Relaxed structures: Mg3PdIn

Films of Mg3PdIn were cut with (001), (100) or (110) faces. Each has the bulk's composition, and bare surfaces. Indices refer to the conventional cell of the ordered crystal (C2/m). The in-plane lattice was held at the bulk's, and all atoms relaxed.

Mg3PdIn (C2/m), relaxed in PBEsol (VASP):
{"group": "C2/m", "cell": {"a": 10.219, "b": 4.538, "c": 8.767, "beta": 92.77}, "sites": [["In", "4i", 0.089, 0.5, 0.1307], ["Mg", "4i", 0.0926, 0, 0.3607], ["Mg", "4i", 0.1145, 0.5, 0.6384], ["Mg", "4i", 0.1304, 0, 0.8995], ["Pd", "4i", 0.247, 0, 0.6152]]}

The (001) surface of Mg3PdIn (C2/m), 8.7 Å film, relaxed in r2SCAN (VASP):
10
Lattice="5.5804 -0.0197 0 -1.8406 4.1616 0 0 0 19.9914" pbc="T T F"
In -0.312 2.35 6.625
Mg 2.449 3.571 6.58
Mg 0.751 0.332 8.779
Mg 3.461 1.531 8.838
Pd 1.205 3.021 8.915
Pd 2.141 0.947 11.076
Mg -0.115 2.437 11.153
Mg 2.595 3.636 11.212
Mg 0.897 0.397 13.412
In 3.658 1.618 13.366

The (001) surface of Mg3PdIn (C2/m), 8.7 Å film, relaxed in PBEsol (VASP):
10
Lattice="5.5907 -0.0083 0 -1.8356 4.1501 0 0 0 19.9914" pbc="T T F"
Mg 2.47 3.574 6.593
In -0.292 2.352 6.653
Mg 0.76 0.336 8.781
Mg 3.47 1.535 8.829
Pd 1.216 3.019 8.933
Pd 2.144 0.948 11.058
Mg -0.11 2.433 11.162
Mg 2.6 3.631 11.211
In 3.652 1.615 13.338
Mg 0.89 0.394 13.399

The (100) surface of Mg3PdIn (C2/m), 10.2 Å film, relaxed in r2SCAN (VASP):
20
Lattice="4.5505 0 0 0 8.8475 0 0 0 21.4203" pbc="T T F"
In 2.275 0.804 6.582
Mg 0 2.849 6.731
Mg 2.275 5.394 6.717
Mg 0 7.73 6.784
Pd 0 5.249 8.067
Pd 2.275 3.131 8.173
Mg 2.275 0.733 9.512
Mg 0 3.003 9.633
Mg 2.275 5.409 9.677
In 0 7.519 9.689
In 0 0.817 11.732
Mg 2.275 2.928 11.744
Mg 0 5.333 11.787
Mg 2.275 7.604 11.908
Pd 2.275 5.206 13.248
Pd 0 3.087 13.353
Mg 0 0.607 14.637
Mg 2.275 2.942 14.703
Mg 0 5.487 14.689
In 2.275 7.532 14.838

The (100) surface of Mg3PdIn (C2/m), 10.2 Å film, relaxed in PBEsol (VASP):
20
Lattice="4.538 0 0 0 8.7672 0 0 0 21.4203" pbc="T T F"
In 2.269 0.812 6.579
Mg 0 2.831 6.714
Mg 2.269 5.394 6.717
Mg 0 7.682 6.792
Pd 0 5.199 8.081
Pd 2.269 3.124 8.165
Mg 2.269 0.716 9.494
Mg 0 2.955 9.617
Mg 2.269 5.375 9.674
In 0 7.454 9.687
In 0 0.807 11.733
Mg 2.269 2.886 11.746
Mg 0 5.306 11.803
Mg 2.269 7.544 11.926
Pd 0 3.062 13.339
Pd 2.269 5.137 13.256
Mg 0 0.579 14.629
Mg 2.269 2.867 14.703
Mg 0 5.43 14.706
In 2.269 7.449 14.841

The (110) surface of Mg3PdIn (C2/m), 8.3 Å film, relaxed in r2SCAN (VASP):
20
Lattice="8.8475 0.019 0 -0.2434 5.575 0 0 0 20.5183" pbc="T T F"
Mg 4.157 0.73 6.788
Mg 6.795 5.579 7.099
Pd 5.375 3.152 7.241
Mg 2.44 3.306 7.288
In 8.161 2.952 7.409
In 1.113 0.281 8.129
Mg 4.439 4.624 9.122
Pd 3.36 1.681 9.154
Mg 6.114 1.947 9.487
Mg 0.894 2.659 10.202
Mg 7.459 4.854 10.316
Mg 2.239 5.565 11.032
Pd 5.236 0.257 11.365
Mg 3.913 2.889 11.396
In 7.483 1.657 12.389
In 0.192 4.56 13.11
Mg 5.912 4.207 13.23
Pd 2.978 4.36 13.277
Mg 1.557 1.933 13.419
Mg 4.439 1.207 13.73

The (110) surface of Mg3PdIn (C2/m), 8.3 Å film, relaxed in PBEsol (VASP):
20
Lattice="8.7672 0.0051 0 -0.25 5.5851 0 0 0 20.5183" pbc="T T F"
Mg 4.148 0.699 6.774
Mg 6.763 5.469 7.107
Mg 2.41 3.263 7.222
Pd 5.298 3.136 7.255
In 8.079 2.839 7.389
In 1.114 0.227 8.196
Pd 3.338 1.688 9.141
Mg 4.326 4.614 9.124
Mg 6.067 1.884 9.459
Mg 0.93 2.727 10.167
Mg 7.335 4.786 10.351
Mg 2.449 0.043 11.059
Pd 5.178 0.239 11.377
Mg 3.939 2.899 11.395
In 7.401 1.7 12.323
In 0.186 4.674 13.129
Mg 5.855 4.249 13.296
Pd 2.967 4.376 13.263
Mg 1.502 2.043 13.411
Mg 4.367 1.229 13.744
